Relaxed structures: V2MoNi

Hydrostatic pressure was applied to V2MoNi. The atoms and the lattice relaxed at each pressure.

V2MoNi (P4/mmm), at 1.5 GPa, relaxed in r2SCAN:
{"group": "P4/mmm", "cell": {"a": 4.101, "c": 3.098}, "sites": [["Mo", "1a", 0, 0, 0], ["Ni", "1c", 0.5, 0.5, 0], ["V", "2e", 0, 0.5, 0.5]]}

V2MoNi (P4/mmm), at 1.5 GPa, relaxed in PBEsol:
{"group": "P4/mmm", "cell": {"a": 4.078, "c": 3.079}, "sites": [["Mo", "1a", 0, 0, 0], ["Ni", "1c", 0.5, 0.5, 0], ["V", "2e", 0, 0.5, 0.5]]}

V2MoNi (P4/mmm), at 3 GPa, relaxed in r2SCAN:
{"group": "P4/mmm", "cell": {"a": 4.092, "c": 3.091}, "sites": [["Mo", "1a", 0, 0, 0], ["Ni", "1c", 0.5, 0.5, 0], ["V", "2e", 0, 0.5, 0.5]]}

V2MoNi (P4/mmm), at 3 GPa, relaxed in PBEsol:
{"group": "P4/mmm", "cell": {"a": 4.069, "c": 3.073}, "sites": [["Mo", "1a", 0, 0, 0], ["Ni", "1c", 0.5, 0.5, 0], ["V", "2e", 0, 0.5, 0.5]]}

V2MoNi (P4/mmm), at 6 GPa, relaxed in r2SCAN:
{"group": "P4/mmm", "cell": {"a": 4.074, "c": 3.08}, "sites": [["Mo", "1a", 0, 0, 0], ["Ni", "1c", 0.5, 0.5, 0], ["V", "2e", 0, 0.5, 0.5]]}

V2MoNi (P4/mmm), at 6 GPa, relaxed in PBEsol:
{"group": "P4/mmm", "cell": {"a": 4.052, "c": 3.061}, "sites": [["Mo", "1a", 0, 0, 0], ["Ni", "1c", 0.5, 0.5, 0], ["V", "2e", 0, 0.5, 0.5]]}
